Computed properties of LiAgAu2Br8 (P-1)

This crystal was derived from LiAgAu2I8 (P-1; itself made from LiAuI4 by substitution) by replacing I by Br.

Method
We optimised the atoms and lattice with plane-wave PBE+D3(BJ) in VASP, keeping the symmetry. We then ran the hybrid HSE06@PBE (GPAW) on the result. For comparison we relaxed it with the machine-learned potential SevenNet-0+D3(BJ).

Computing times, on virtual CPUs of a shared server
Method | k-points | One run
PBE+D3(BJ) (VASP) | 7×4×2 | not given
r2SCAN (VASP) | 7×4×2 | not given
HSE06@PBE (GPAW) | 4×2×1 | 90 s on 2 CPUs
SevenNet-0+D3(BJ) | n/a | under 1 s on 1 CPU
One run is the wall time to compute the 12-atom cell from scratch, at fixed geometry with those k-points, plus any analysis of its bands, orbitals and charges, which differs between methods.

The HSE06@PBE k-mesh misses a band edge, which was reached by a step of 0.34 eV along the PBE+D3(BJ) bands. The formation energy's elemental references include the Br2 molecule.

Structure
data_LiAgAu2Br8
_symmetry_space_group_name_H-M 'P-1'
_symmetry_Int_Tables_number 2
_cell_length_a 4.083
_cell_length_b 6.68
_cell_length_c 11.782
_cell_angle_alpha 93
_cell_angle_beta 91.83
_cell_angle_gamma 92.93
loop_
_atom_site_label
_atom_site_fract_x
_atom_site_fract_y
_atom_site_fract_z
Li1 0.5 0.5 0
Ag1 0 0 0.5
Br1 0.5139 0.1925 0.3751
Br2 0.0075 0.3199 0.1159
Br3 0.171 0.6589 0.3526
Br4 0.3327 0.1713 0.8572
Au1 0 0 0
Au2 0.5 0.5 0.5

Properties
Property | Method and value
Band gap (eV) | PBE+D3(BJ) gives 0.32, HSE06@PBE gives 1.47
Formation energy (eV/atom) | PBE+D3(BJ) gives −0.617, SevenNet-0+D3(BJ) gives −0.637
Volume per atom (Å³) | PBE+D3(BJ) gives 26.69, SevenNet-0+D3(BJ) gives 26.19
Bulk modulus (GPa) | SevenNet-0+D3(BJ) gives 18

In PBE+D3(BJ) the gap is indirect; the valence edge is mainly Br p and Ag d; the conduction edge is mainly Br p and Au d.

Stability
At 0 K, SevenNet-0+D3(BJ) finds no imaginary vibration in a supercell of 48 atoms.